Relaxed structures: Ti

In pure Ti, one Ti atom in 36 (11-fold site) was replaced by Ga or As. All runs used one cell of 36 atoms, in which the atoms and the lattice relaxed.

Ga substituting for Ti (11-fold site) in Ti (P6/mmm), 1 in 36, relaxed in r2SCAN:
{"group": "P-6m2", "cell": {"a": 9.124, "c": 8.47}, "sites": [["Ga", "1f", "2/3", "1/3", 0.5], ["Ti", "1b", 0, 0, 0.5], ["Ti", "1c", "1/3", "2/3", 0], ["Ti", "2g", 0, 0, 0.1673], ["Ti", "2h", "1/3", "2/3", 0.3361], ["Ti", "2i", "2/3", "1/3", 0.1722], ["Ti", "3j", 0.3351, 0.1675, 0], ["Ti", "3k", 0.1665, 0.333, 0.5], ["Ti", "3k", 0.5, 0.0001, 0.5], ["Ti", "6n", 0.0051, 0.5026, 0.1639], ["Ti", "6n", 0.1657, 0.3314, 0.1661], ["Ti", "6n", 0.3366, 0.1683, 0.3333]]}

Ga substituting for Ti (11-fold site) in Ti (P6/mmm), 1 in 36, relaxed in PBEsol:
{"group": "P-6m2", "cell": {"a": 9.025, "c": 8.386}, "sites": [["Ga", "1f", "2/3", "1/3", 0.5], ["Ti", "1b", 0, 0, 0.5], ["Ti", "1c", "1/3", "2/3", 0], ["Ti", "2g", 0, 0, 0.1674], ["Ti", "2h", "1/3", "2/3", 0.3364], ["Ti", "2i", "2/3", "1/3", 0.1723], ["Ti", "3j", 0.335, 0.1675, 0], ["Ti", "3k", 0.0006, 0.5003, 0.5], ["Ti", "3k", 0.1666, 0.3332, 0.5], ["Ti", "6n", 0.0053, 0.5027, 0.1638], ["Ti", "6n", 0.1657, 0.3314, 0.1662], ["Ti", "6n", 0.3363, 0.1681, 0.3333]]}

As substituting for Ti (11-fold site) in Ti (P6/mmm), 1 in 36, relaxed in r2SCAN:
{"group": "P-6m2", "cell": {"a": 9.126, "c": 8.451}, "sites": [["As", "1a", 0, 0, 0], ["Ti", "1d", "1/3", "2/3", 0.5], ["Ti", "1e", "2/3", "1/3", 0], ["Ti", "2g", 0, 0, 0.3242], ["Ti", "2h", "1/3", "2/3", 0.1628], ["Ti", "2i", "2/3", "1/3", 0.3328], ["Ti", "3j", 0, 0.5, 0], ["Ti", "3j", 0.1662, 0.3325, 0], ["Ti", "3k", 0.3308, 0.1654, 0.5], ["Ti", "6n", 0.1705, 0.341, 0.3378], ["Ti", "6n", 0.3305, 0.1653, 0.1662], ["Ti", "6n", 0.5013, 0.0025, 0.3341]]}

As substituting for Ti (11-fold site) in Ti (P6/mmm), 1 in 36, relaxed in PBEsol:
{"group": "P-6m2", "cell": {"a": 9.025, "c": 8.37}, "sites": [["As", "1d", "1/3", "2/3", 0.5], ["Ti", "1b", 0, 0, 0.5], ["Ti", "1e", "2/3", "1/3", 0], ["Ti", "2g", 0, 0, 0.1674], ["Ti", "2h", "1/3", "2/3", 0.1763], ["Ti", "2i", "2/3", "1/3", 0.3376], ["Ti", "3j", 0.168, 0.3359, 0], ["Ti", "3k", 0.0002, 0.5001, 0.5], ["Ti", "3k", 0.3335, 0.1668, 0.5], ["Ti", "6n", 0.1682, 0.3364, 0.3342], ["Ti", "6n", 0.3306, 0.1653, 0.1661], ["Ti", "6n", 0.504, 0.0079, 0.1622]]}
